Computed properties of Ca3Hg3As2P (P-6)

Ca3Hg3As2P was modelled from CaHgP (P-62m; itself made from CaAgP by substitution) by replacing 66.7% of the P by As in an ordered pattern.

How was it computed?
VASP relaxed the cell in PBE, with PBE PAW potentials (P, Ca_sv, As, Hg), a 450 eV cutoff, Gaussian smearing of 0.1 eV. A copy was also relaxed with the machine-learned potential PET-MAD-S 1.6.

Computing times, on virtual CPUs of a shared server
Method | k-points | One run
PBE (VASP) | 5×5×8 | 2.9 min on 1 CPU
PET-MAD-S 1.6 | n/a | under 1 s on 1 CPU
One run is the wall time to compute the 9-atom cell from scratch, at fixed geometry with those k-points, plus any analysis of its bands, orbitals and charges, which differs between methods.

The density of states is a broadened average over interpolated bands, and can be 20% or more from the value at the Fermi level itself. The formation energy's elemental references include orthorhombic P.

What does the calculation predict?
Property | PBE | PET-MAD-S 1.6
Formation energy (eV/atom) | −0.592 | −0.681
Volume per atom (Å³) | 24.40 | 23.47
Density of states within 0.4 eV of E_F (states/eV per atom) | 0.39 | n/a

It has no band gap in PBE.

What is known of its stability?
At 0 K, PET-MAD-S 1.6 finds it unstable, with imaginary vibration at the zone centre (down to 98i cm⁻¹).

Where are the atoms?
Hexagonal, P-6 (No. 174), with a = 7.729 Å, c = 4.246 Å
As 1b (0, 0, 1/2), 1c (1/3, 2/3, 0)
P 1e (2/3, 1/3, 0)
Ca 3k (0.5983, 0.0068, 1/2)
Hg 3j (0.2620, 0.0035, 0)